Relaxed structures: Na4CdTl3

Biaxial strain was applied to Na4CdTl3 in the (100) plane. Positive strain is tensile. Indices refer to the conventional cell of the ordered crystal (P-4m2). On the cubic axes of the simpler crystal in which Cd and Tl aren't told apart, (100) is of the type {110}. The atoms and the rest of the lattice relaxed, so that the only stress is the imposed one.

Na4CdTl3 (P-4m2), -1% biaxial strain in the (100) plane, relaxed in PBE (Quantum ESPRESSO):
{"group": "Pmm2", "cell": {"a": 5.287, "b": 5.371, "c": 7.594}, "sites": [["Cd", "1a", 0, 0, 0.5008], ["Na", "1a", 0, 0, 0.9998], ["Na", "1b", 0, 0.5, 0.7487], ["Na", "1c", 0.5, 0, 0.2518], ["Na", "1d", 0.5, 0.5, 0.4998], ["Tl", "1b", 0, 0.5, 0.2551], ["Tl", "1c", 0.5, 0, 0.7436], ["Tl", "1d", 0.5, 0.5, 0.0004]]}

Na4CdTl3 (P-4m2), -2% biaxial strain in the (100) plane, relaxed in PBE (Quantum ESPRESSO):
{"group": "Pmm2", "cell": {"a": 5.233, "b": 5.4, "c": 7.517}, "sites": [["Cd", "1a", 0, 0, 0.5018], ["Na", "1a", 0, 0, 0.9997], ["Na", "1b", 0, 0.5, 0.7489], ["Na", "1c", 0.5, 0, 0.2521], ["Na", "1d", 0.5, 0.5, 0.4997], ["Tl", "1b", 0, 0.5, 0.2547], ["Tl", "1c", 0.5, 0, 0.7428], ["Tl", "1d", 0.5, 0.5, 0.0005]]}

Na4CdTl3 (P-4m2), -3% biaxial strain in the (100) plane, relaxed in PBE (Quantum ESPRESSO):
{"group": "Pmm2", "cell": {"a": 5.18, "b": 5.429, "c": 7.44}, "sites": [["Cd", "1a", 0, 0, 0.5025], ["Na", "1a", 0, 0, 0.9997], ["Na", "1b", 0, 0.5, 0.7474], ["Na", "1c", 0.5, 0, 0.2538], ["Na", "1d", 0.5, 0.5, 0.4996], ["Tl", "1b", 0, 0.5, 0.2543], ["Tl", "1c", 0.5, 0, 0.7423], ["Tl", "1d", 0.5, 0.5, 0.0004]]}

Na4CdTl3 (P-4m2), -3% biaxial strain in the (100) plane, other dimensions held, relaxed in PBE (Quantum ESPRESSO) (doubtful):
{"group": "Pmm2", "cell": {"a": 5.18, "b": 5.34, "c": 7.44}, "sites": [["Cd", "1a", 0, 0, 0.5014], ["Na", "1a", 0, 0, 0.9998], ["Na", "1b", 0, 0.5, 0.7472], ["Na", "1c", 0.5, 0, 0.2534], ["Na", "1d", 0.5, 0.5, 0.4999], ["Tl", "1b", 0, 0.5, 0.255], ["Tl", "1c", 0.5, 0, 0.7429], ["Tl", "1d", 0.5, 0.5, 0.0004]]}
